KrF3 (P21/c)

KrF3 was built from XeF3 (P21/c) by replacing Xe by Kr.

Structure relaxed by r2SCAN+D3(BJ) in our DFT code. Also run on that structure: the hybrid HSE06+D3(BJ) (VASP) and the hybrid HISS+SOC (our DFT code). Relaxed separately: rVV10 (our DFT code).

Computing times, on virtual CPUs of a shared AMD EPYC server
Method | k-points | One run
r2SCAN+D3(BJ) (our DFT code) | 4×4×4 | 75 s on 1 CPU
r2SCAN+D3(BJ) (VASP) | 4×4×4 | not given
rVV10 (our DFT code) | 4×4×4 | 36 s on 2 CPUs
rSCAN (GPAW) | 4×4×4 | not given
v2-sregTM (VASP) | 4×4×4 | not given
HSE06+D3(BJ) (VASP) | 3×3×3 | not given
HISS+SOC (our DFT code) | 3×3×3 | 4.4 min on 8 CPUs
HSE06+BSE (VASP) | 4×3×4 | not given
One run is the wall time to compute the 16-atom cell from scratch, at fixed geometry with those k-points, plus any analysis of its bands, orbitals and charges, which differs between methods. Semilocal runs correct the energies, forces and stresses of HSE06+D3(BJ) (VASP) and HISS+SOC (our DFT code) for a coarse k-mesh, and a single run's time leaves them out. The time of a method with +BSE in its name includes its semilocal bands and screening, but not the run whose gap it borrows.

HISS is a doubly range-separated hybrid on PBE, with exact exchange only at middle range. The HSE06+D3(BJ) k-mesh is coarse, which can put its gap about 0.05 eV off.

Property | Method and value
Band gap (eV) | r2SCAN+D3(BJ) gives 3.05, HSE06+D3(BJ) gives 4.47, rVV10 gives 2.06, HISS+SOC gives 5.15
Formation energy (eV/atom) | r2SCAN+D3(BJ) gives −0.007, rVV10 gives −0.114
Volume per atom (Å³) | r2SCAN+D3(BJ) gives 16.23, rVV10 gives 16.39
Bulk modulus (GPa) | rVV10 gives 16
Shear modulus (GPa) | rVV10 gives 7
Highest TO phonon at Γ (cm⁻¹) | rVV10 gives 549

In r2SCAN+D3(BJ) the gap is indirect; the valence edge is mainly F p and Kr p; the conduction edge is mainly F p and Kr p. Excitons were added by the Bethe-Salpeter equation (HSE06+BSE, in VASP), on r2SCAN bands moved rigidly to the gap of HSE06+D3(BJ). In tests, such excitons' binding energies lay 10 to 90% above those of published calculations. The ions are held still. In a polar crystal their screening weakens the real binding, at times severalfold if it is well under 1 eV. HSE06's gap is often 1 to 3 eV too narrow in a wide-gap crystal, and about 1 eV in a thin film, which puts the excitons too low by as much, and an index up to 15% too high. In HSE06+BSE, the lowest direct exciton's binding energy is 3.82 eV and the lowest bright exciton's energy is 3.05 eV. The binding energy counts from the smallest direct gap, and that exciton is dark or weak.

At 0 K, rVV10 finds no imaginary vibration at the zone centre.

Monoclinic, P21/c (No. 14), with a = 6.099 Å, b = 7.146 Å, c = 5.961 Å, β = 91.7°
F 4e (0.162, 0.813, 0.159), 4e (0.223, 0.393, 0.027), 4e (0.507, 0.084, 0.203)
Kr 2a (0, 0, 0), 2d (1/2, 0, 1/2)